Crystal record: LiVOS (P3m1)

The starting structure is that of LiVS2 (P-3m1), with half of the S replaced by O in one ordered arrangement.

PBEsol: plane-wave DFT, gave the structure
PET-OMat-S: machine-learned potential, relaxed for itself

Computing times, on virtual CPUs of a shared Intel Xeon (Granite Rapids) server
Method | k-points | One run
PBEsol | 15×15×6 | 25 s on 1 CPU
r2SCAN | 15×15×6 | 37 s on 1 CPU
HSE06 | 8×8×4 | 2.8 min on 1 CPU
PET-OMat-S | n/a | under 1 s on 1 CPU
One run is the wall time to compute the 4-atom cell from scratch, at fixed geometry with those k-points, plus any analysis of its bands, orbitals and charges, which differs between methods.

A machine-learned potential finds that this structure, once disturbed, distorts and gains at least 79 meV per atom. The density of states is a broadened average over interpolated bands, and can be 20% or more from the value at the Fermi level itself. The orbitals' densities at the program's own Fermi level add up to more than the PBEsol density of states. Two such values in three are over 10% too low, and some by half. The formation energy's elemental references include the S8 molecule. The Fermi velocity is from interpolated bands, which at times puts it 10 to 20% too low.

The crystal is trigonal (P3m1). Its primitive cell in JSON:
{"lattice_angstrom": [[2.9284, 0.0, 0.0], [-1.4642, 2.5361, 0.0], [0.0, 0.0, 5.9296]], "species": ["Li", "O", "S", "V"], "fractional": [[0.0, 0.0, 0.4515], [0.6667, 0.3333, 0.2383], [0.3333, 0.6667, 0.7747], [0.0, 0.0, 0.0355]]}

Method | Formation energy (eV/atom) | Volume per atom (Å³) | Density of states at E_F (states/eV per atom) | Mean Fermi velocity (10⁵ m/s)
PBEsol | −1.587 | 11.01 | 0.29 | 2.5
PET-OMat-S | n/a | 13.10 | n/a | n/a

It has no band gap in PBEsol, and the states at the Fermi level are mainly V d.

At 0 K, PET-OMat-S finds it unstable against strain.